Relaxed structures: Fe2CoSi

Biaxial strain was applied to Fe2CoSi in the (001) plane. Positive strain is tensile. The atoms and the rest of the lattice relaxed, so that the only stress is the imposed one.

Fe2CoSi (F-43m), spin-polarized, relaxed in LDA (VASP):
{"group": "F-43m", "cell": {"a": 5.482}, "sites": [["Co", "4b", 0, 0, 0.5], ["Fe", "4a", 0, 0, 0], ["Fe", "4d", 0.25, 0.25, 0.75], ["Si", "4c", 0.25, 0.25, 0.25]]}

Fe2CoSi (F-43m), spin-polarized, relaxed in SCAN+rVV10 (VASP):
{"group": "F-43m", "cell": {"a": 5.533}, "sites": [["Co", "4b", 0, 0, 0.5], ["Fe", "4a", 0, 0, 0], ["Fe", "4c", 0.25, 0.25, 0.25], ["Si", "4d", 0.25, 0.25, 0.75]]}

Fe2CoSi (F-43m), spin-polarized, relaxed in HSE06 (our DFT code) (doubtful: the run may have ended in a false, metastable or unconverged electronic or spin state):
{"group": "F-43m", "cell": {"a": 5.631}, "sites": [["Co", "4b", 0, 0, 0.5], ["Fe", "4a", 0, 0, 0], ["Fe", "4d", 0.25, 0.25, 0.75], ["Si", "4c", 0.25, 0.25, 0.25]]}

Fe2CoSi (F-43m), spin-polarized, relaxed in HISS (our DFT code) (doubtful):
{"group": "F-43m", "cell": {"a": 5.726}, "sites": [["Co", "4b", 0, 0, 0.5], ["Fe", "4a", 0, 0, 0], ["Fe", "4d", 0.25, 0.25, 0.75], ["Si", "4c", 0.25, 0.25, 0.25]]}

Fe2CoSi (F-43m), -0.75% biaxial strain in the (001) plane, spin-polarized, relaxed in r2SCAN (our DFT code):
{"group": "I-4m2", "cell": {"a": 3.906, "c": 5.621}, "sites": [["Co", "2b", 0, 0, 0.5], ["Fe", "2a", 0, 0, 0], ["Fe", "2d", 0, 0.5, 0.75], ["Si", "2c", 0, 0.5, 0.25]]}

Fe2CoSi (F-43m), -0.75% biaxial strain in the (001) plane, spin-polarized, relaxed in PBEsol (our DFT code):
{"group": "I-4m2", "cell": {"a": 3.883, "c": 5.588}, "sites": [["Co", "2b", 0, 0, 0.5], ["Fe", "2a", 0, 0, 0], ["Fe", "2d", 0, 0.5, 0.75], ["Si", "2c", 0, 0.5, 0.25]]}

Fe2CoSi (F-43m), -0.75% biaxial strain in the (001) plane, spin-polarized, relaxed in LDA (VASP):
{"group": "I-4m2", "cell": {"a": 3.847, "c": 5.54}, "sites": [["Co", "2b", 0, 0, 0.5], ["Fe", "2a", 0, 0, 0], ["Fe", "2d", 0, 0.5, 0.75], ["Si", "2c", 0, 0.5, 0.25]]}

Fe2CoSi (F-43m), -0.75% biaxial strain in the (001) plane, spin-polarized, relaxed in SCAN+rVV10 (VASP):
{"group": "I-4m2", "cell": {"a": 3.883, "c": 5.581}, "sites": [["Co", "2b", 0, 0, 0.5], ["Fe", "2a", 0, 0, 0], ["Fe", "2d", 0, 0.5, 0.75], ["Si", "2c", 0, 0.5, 0.25]]}

Fe2CoSi (F-43m), -0.75% biaxial strain in the (001) plane, spin-polarized, relaxed in HSE06 (our DFT code) (doubtful):
{"group": "I-4m2", "cell": {"a": 3.952, "c": 5.952}, "sites": [["Co", "2b", 0, 0, 0.5], ["Fe", "2a", 0, 0, 0], ["Fe", "2d", 0, 0.5, 0.75], ["Si", "2c", 0, 0.5, 0.25]]}

Fe2CoSi (F-43m), -0.75% biaxial strain in the (001) plane, spin-polarized, relaxed in HISS (our DFT code) (doubtful):
{"group": "I-4m2", "cell": {"a": 4.018, "c": 5.802}, "sites": [["Co", "2b", 0, 0, 0.5], ["Fe", "2a", 0, 0, 0], ["Fe", "2d", 0, 0.5, 0.75], ["Si", "2c", 0, 0.5, 0.25]]}

Fe2CoSi (F-43m), +0.75% biaxial strain in the (001) plane, spin-polarized, relaxed in r2SCAN (our DFT code):
{"group": "I-4m2", "cell": {"a": 3.965, "c": 5.52}, "sites": [["Co", "2b", 0, 0, 0.5], ["Fe", "2a", 0, 0, 0], ["Fe", "2c", 0, 0.5, 0.25], ["Si", "2d", 0, 0.5, 0.75]]}

Fe2CoSi (F-43m), +0.75% biaxial strain in the (001) plane, spin-polarized, relaxed in PBEsol (our DFT code):
{"group": "I-4m2", "cell": {"a": 3.942, "c": 5.48}, "sites": [["Co", "2b", 0, 0, 0.5], ["Fe", "2a", 0, 0, 0], ["Fe", "2d", 0, 0.5, 0.75], ["Si", "2c", 0, 0.5, 0.25]]}

Fe2CoSi (F-43m), +0.75% biaxial strain in the (001) plane, spin-polarized, relaxed in LDA (VASP):
{"group": "I-4m2", "cell": {"a": 3.905, "c": 5.426}, "sites": [["Co", "2b", 0, 0, 0.5], ["Fe", "2a", 0, 0, 0], ["Fe", "2d", 0, 0.5, 0.75], ["Si", "2c", 0, 0.5, 0.25]]}

Fe2CoSi (F-43m), +0.75% biaxial strain in the (001) plane, spin-polarized, relaxed in SCAN+rVV10 (VASP):
{"group": "I-4m2", "cell": {"a": 3.942, "c": 5.486}, "sites": [["Co", "2b", 0, 0, 0.5], ["Fe", "2a", 0, 0, 0], ["Fe", "2d", 0, 0.5, 0.75], ["Si", "2c", 0, 0.5, 0.25]]}

Fe2CoSi (F-43m), +0.75% biaxial strain in the (001) plane, spin-polarized, relaxed in HSE06 (our DFT code) (doubtful: the run may have ended in a false, metastable or unconverged electronic or spin state):
{"group": "I-4m2", "cell": {"a": 4.011, "c": 5.573}, "sites": [["Co", "2b", 0, 0, 0.5], ["Fe", "2a", 0, 0, 0], ["Fe", "2d", 0, 0.5, 0.75], ["Si", "2c", 0, 0.5, 0.25]]}

Fe2CoSi (F-43m), +0.75% biaxial strain in the (001) plane, spin-polarized, relaxed in HISS (our DFT code) (doubtful):
{"group": "I-4m2", "cell": {"a": 4.079, "c": 5.69}, "sites": [["Co", "2b", 0, 0, 0.5], ["Fe", "2a", 0, 0, 0], ["Fe", "2d", 0, 0.5, 0.75], ["Si", "2c", 0, 0.5, 0.25]]}

Fe2CoSi (F-43m), +1.5% biaxial strain in the (001) plane, spin-polarized, relaxed in r2SCAN (our DFT code) (doubtful):
{"group": "I-4m2", "cell": {"a": 3.994, "c": 5.478}, "sites": [["Co", "2b", 0, 0, 0.5], ["Fe", "2a", 0, 0, 0], ["Fe", "2d", 0, 0.5, 0.75], ["Si", "2c", 0, 0.5, 0.25]]}

Fe2CoSi (F-43m), +1.5% biaxial strain in the (001) plane, spin-polarized, relaxed in PBEsol (our DFT code):
{"group": "I-4m2", "cell": {"a": 3.971, "c": 5.428}, "sites": [["Co", "2b", 0, 0, 0.5], ["Fe", "2a", 0, 0, 0], ["Fe", "2d", 0, 0.5, 0.75], ["Si", "2c", 0, 0.5, 0.25]]}

Fe2CoSi (F-43m), +1.5% biaxial strain in the (001) plane, spin-polarized, relaxed in LDA (VASP):
{"group": "I-4m2", "cell": {"a": 3.934, "c": 5.377}, "sites": [["Co", "2b", 0, 0, 0.5], ["Fe", "2a", 0, 0, 0], ["Fe", "2d", 0, 0.5, 0.75], ["Si", "2c", 0, 0.5, 0.25]]}

Fe2CoSi (F-43m), +1.5% biaxial strain in the (001) plane, spin-polarized, relaxed in SCAN+rVV10 (VASP):
{"group": "I-4m2", "cell": {"a": 3.971, "c": 5.438}, "sites": [["Co", "2b", 0, 0, 0.5], ["Fe", "2a", 0, 0, 0], ["Fe", "2d", 0, 0.5, 0.75], ["Si", "2c", 0, 0.5, 0.25]]}

Fe2CoSi (F-43m), +1.5% biaxial strain in the (001) plane, spin-polarized, relaxed in HSE06 (our DFT code) (doubtful: the run may have ended in a false, metastable or unconverged electronic or spin state):
{"group": "I-4m2", "cell": {"a": 4.041, "c": 5.54}, "sites": [["Co", "2b", 0, 0, 0.5], ["Fe", "2a", 0, 0, 0], ["Fe", "2c", 0, 0.5, 0.25], ["Si", "2d", 0, 0.5, 0.75]]}

Fe2CoSi (F-43m), +1.5% biaxial strain in the (001) plane, spin-polarized, relaxed in HISS (our DFT code) (doubtful):
{"group": "I-4m2", "cell": {"a": 4.109, "c": 5.669}, "sites": [["Co", "2b", 0, 0, 0.5], ["Fe", "2a", 0, 0, 0], ["Fe", "2d", 0, 0.5, 0.75], ["Si", "2c", 0, 0.5, 0.25]]}

Fe2CoSi (F-43m), +1.5% biaxial strain in the (001) plane, other dimensions held, spin-polarized, relaxed in r2SCAN (our DFT code):
{"group": "I-4m2", "cell": {"a": 3.994, "c": 5.566}, "sites": [["Co", "2b", 0, 0, 0.5], ["Fe", "2a", 0, 0, 0], ["Fe", "2d", 0, 0.5, 0.75], ["Si", "2c", 0, 0.5, 0.25]]}

Fe2CoSi (F-43m), +1.5% biaxial strain in the (001) plane, other dimensions held, spin-polarized, relaxed in PBEsol (our DFT code):
{"group": "I-4m2", "cell": {"a": 3.971, "c": 5.533}, "sites": [["Co", "2b", 0, 0, 0.5], ["Fe", "2a", 0, 0, 0], ["Fe", "2d", 0, 0.5, 0.75], ["Si", "2c", 0, 0.5, 0.25]]}

Fe2CoSi (F-43m), +1.5% biaxial strain in the (001) plane, other dimensions held, spin-polarized, relaxed in LDA (VASP):
{"group": "I-4m2", "cell": {"a": 3.934, "c": 5.482}, "sites": [["Co", "2b", 0, 0, 0.5], ["Fe", "2a", 0, 0, 0], ["Fe", "2d", 0, 0.5, 0.75], ["Si", "2c", 0, 0.5, 0.25]]}

Fe2CoSi (F-43m), +1.5% biaxial strain in the (001) plane, other dimensions held, spin-polarized, relaxed in SCAN+rVV10 (VASP):
{"group": "I-4m2", "cell": {"a": 3.971, "c": 5.533}, "sites": [["Co", "2b", 0, 0, 0.5], ["Fe", "2a", 0, 0, 0], ["Fe", "2d", 0, 0.5, 0.75], ["Si", "2c", 0, 0.5, 0.25]]}

Fe2CoSi (F-43m), +1.5% biaxial strain in the (001) plane, other dimensions held, spin-polarized, relaxed in HSE06 (our DFT code) (doubtful: the run may have ended in a false, metastable or unconverged electronic or spin state):
{"group": "I-4m2", "cell": {"a": 4.041, "c": 5.631}, "sites": [["Co", "2b", 0, 0, 0.5], ["Fe", "2a", 0, 0, 0], ["Fe", "2c", 0, 0.5, 0.25], ["Si", "2d", 0, 0.5, 0.75]]}

Fe2CoSi (F-43m), +1.5% biaxial strain in the (001) plane, other dimensions held, spin-polarized, relaxed in HISS (our DFT code) (doubtful):
{"group": "I-4m2", "cell": {"a": 4.109, "c": 5.725}, "sites": [["Co", "2b", 0, 0, 0.5], ["Fe", "2a", 0, 0, 0], ["Fe", "2d", 0, 0.5, 0.75], ["Si", "2c", 0, 0.5, 0.25]]}
